Relaxed structures: BeAgVO4

In BeAgVO4, every Be atom was replaced by Mg or Zn. Each began in the structure of BeAgVO4, and the atoms and the lattice relaxed within its symmetry.

BeAgVO4 (I-4), relaxed in PBEsol (VASP):
{"group": "I-4", "cell": {"a": 4.821, "c": 7.655}, "sites": [["Ag", "2a", 0, 0, 0], ["Be", "2d", 0, 0.5, 0.75], ["O", "8g", 0.1364, 0.2608, 0.6271], ["V", "2b", 0, 0, 0.5]]}

BeAgVO4 (I-4), relaxed in HSE06 (VASP):
{"group": "I-4", "cell": {"a": 4.91, "c": 7.627}, "sites": [["Ag", "2a", 0, 0, 0], ["Be", "2d", 0, 0.5, 0.75], ["O", "8g", 0.1216, 0.2587, 0.6267], ["V", "2b", 0, 0, 0.5]]}

MgAgVO4 (I-4), relaxed in PBEsol (VASP):
{"group": "I-4", "cell": {"a": 4.852, "c": 8.984}, "sites": [["Ag", "2a", 0, 0, 0], ["Mg", "2d", 0, 0.5, 0.75], ["O", "8g", 0.1635, 0.2385, 0.6108], ["V", "2b", 0, 0, 0.5]]}

MgAgVO4 (I-4), relaxed in HSE06 (VASP):
{"group": "I-4", "cell": {"a": 4.965, "c": 8.888}, "sites": [["Ag", "2a", 0, 0, 0], ["Mg", "2d", 0, 0.5, 0.75], ["O", "8g", 0.1496, 0.2378, 0.6103], ["V", "2b", 0, 0, 0.5]]}

ZnAgVO4 (I-4), relaxed in PBEsol (VASP):
{"group": "I-4", "cell": {"a": 4.888, "c": 8.723}, "sites": [["Ag", "2a", 0, 0, 0], ["O", "8g", 0.166, 0.2371, 0.6127], ["V", "2b", 0, 0, 0.5], ["Zn", "2d", 0, 0.5, 0.75]]}

ZnAgVO4 (I-4), relaxed in HSE06 (VASP):
{"group": "I-4", "cell": {"a": 4.988, "c": 8.782}, "sites": [["Ag", "2a", 0, 0, 0], ["O", "8g", 0.1524, 0.2362, 0.6107], ["V", "2b", 0, 0, 0.5], ["Zn", "2d", 0, 0.5, 0.75]]}
